Computed properties of KLiSiN2 (Cm)

KLiSiN2 was derived from KNaSiN2 (Cm; itself made from K2CN2 by substitution) by replacing Na by Li.

How was it computed?
We optimised the atoms and lattice with plane-wave PBEsol in VASP, keeping the symmetry. We then ran the hybrid HSE06@PBE (GPAW) on the result. For comparison we relaxed it with the machine-learned potential PET-OMat-S.

Computing times, on virtual CPUs of a shared server
Method | k-points | One run
PBEsol (VASP) | 11×11×7 | not given
HSE06@PBE (GPAW) | 4×4×3 | 1.7 min on 2 CPUs
PET-OMat-S | n/a | under 1 s on 1 CPU
One run is the wall time to compute the 5-atom cell from scratch, at fixed geometry with those k-points, plus any analysis of its bands, orbitals and charges, which differs between methods.

A machine-learned potential finds that this structure, once disturbed, distorts and gains at least 207 meV per atom.

Where are the atoms?
The crystal is monoclinic (Cm). Its primitive cell in extended XYZ format, in Å:
5
Lattice="2.9193 -2.7574 -0.247 2.9193 2.7574 -0.247 -2.4183 0 6.0248" pbc="T T T"
N 2.525 0 4.194
N 0.437 0 1.577
Li 0.731 0 3.533
Si 5.715 0 -0.421
K 3.271 0 1.685

K has 4 N at 2.62 to 2.84 Å.

What is known of its stability?
At 0 K, PET-OMat-S finds it unstable, with imaginary vibration at the zone centre (down to 127i cm⁻¹).

What does the calculation predict?
Band gap (eV): PBEsol gives 0.97, HSE06@PBE gives 2.06
Formation energy (eV/atom): PBEsol gives −0.153, PET-OMat-S gives −0.176
Volume per atom (Å³): PBEsol gives 18.74, PET-OMat-S gives 20.93
Harmonic-mean electron mass (m_e): PBEsol gives 0.413

In PBEsol the gap is direct; the valence edge is mainly N p; the conduction edge is mainly N p and N s.